Monoclinic Zn2SnSe3S from first principles

Zn2SnSe3S was derived from Zn2SnSe4 (P-42m) by replacing 25% of the Se by S in an ordered pattern.

Method
VASP relaxed the cell in HSE06, with PBE PAW potentials (S, Zn, Se, Sn_d), a 450 eV cutoff, Gaussian smearing of 0.02 eV, 25% exact exchange screened at 0.2 1/Å, and energies, forces and stresses corrected to twice the k-points along each axis by r2SCAN's change. A copy was also relaxed with r2SCAN (VASP) and the machine-learned potential PET-MAD-S 1.6.

Computing times, on virtual CPUs of a shared Intel Xeon server
Method | k-points | One run
HSE06 (VASP) | 3×3×3 | 6.3 min on 4 CPUs
r2SCAN (VASP) | 5×5×5 | 3.6 min on 2 CPUs
HSEsol (VASP) | 3×3×3 | 2 min on 8 CPUs
PET-MAD-S 1.6 | n/a | under 1 s on 1 CPU
One run is the wall time to compute the 7-atom cell from scratch, at fixed geometry with those k-points, plus any analysis of its bands, orbitals and charges, which differs between methods. Semilocal runs correct the energies, forces and stresses of HSE06 (VASP) for a coarse k-mesh, and a single run's time leaves them out.

The formation energy's elemental references include the S8 molecule. Optical values are for the mean permittivity over polarisations, from direct transitions, broadened by 0.1 eV or more, and lack excitons, local fields and phonons. They have a k-mesh of their own (8×8×8), which can leave them a few per cent off. For HSE06 they come from its own bands, often on a coarser mesh. The onset of absorption is not the band gap. In tests on known crystals, it was typically 23% too low in PBEsol and 8% too low in r2SCAN, but 9% too high with the hybrid HSE06. The HSE06 k-mesh is coarse, which can put its gap about 0.1 eV off.

Structure
The crystal is monoclinic (Cm). Its primitive cell in extended XYZ format, in Å:
7
Lattice="5.6459 -0.0343 0.0327 -0.0343 5.6459 -0.0327 0.0327 -0.0327 5.4951" pbc="T T T"
Zn 5.606 2.754 0.039
Zn 2.857 0.005 0.039
S 4.259 1.352 1.387
Se 1.324 1.229 4.072
Se 1.298 4.313 1.424
Se 4.382 4.287 4.072
Sn 2.835 2.777 2.737

Stability
At 0 K, PET-MAD-S 1.6 finds no imaginary vibration in a supercell of 56 atoms. Its HSE06 energy of mixing from Zn2SnSe4 and Zn2SnS4 in the P-42m structure is +3 meV/atom.

Properties
Method | Band gap (eV) | Formation energy (eV/atom) | Volume per atom (Å³) | Onset of strong absorption (10 per μm), in eV
HSE06 | 1.61 | −0.650 | 25.02 | 3.01
r2SCAN | 0.98 | −0.660 | 24.72 | 2.42
PET-MAD-S 1.6 | n/a | −0.678 | 24.80 | n/a

In HSE06 the gap is direct; the valence edge is mainly Se p; the conduction edge is mainly Sn s and Se p. SOGGA11 in the program VASP disagrees on the volume per atom, giving 28.19 Å³. Local-orbital PBEsol in the program SIESTA disagrees on the band gap, giving 0.28 eV.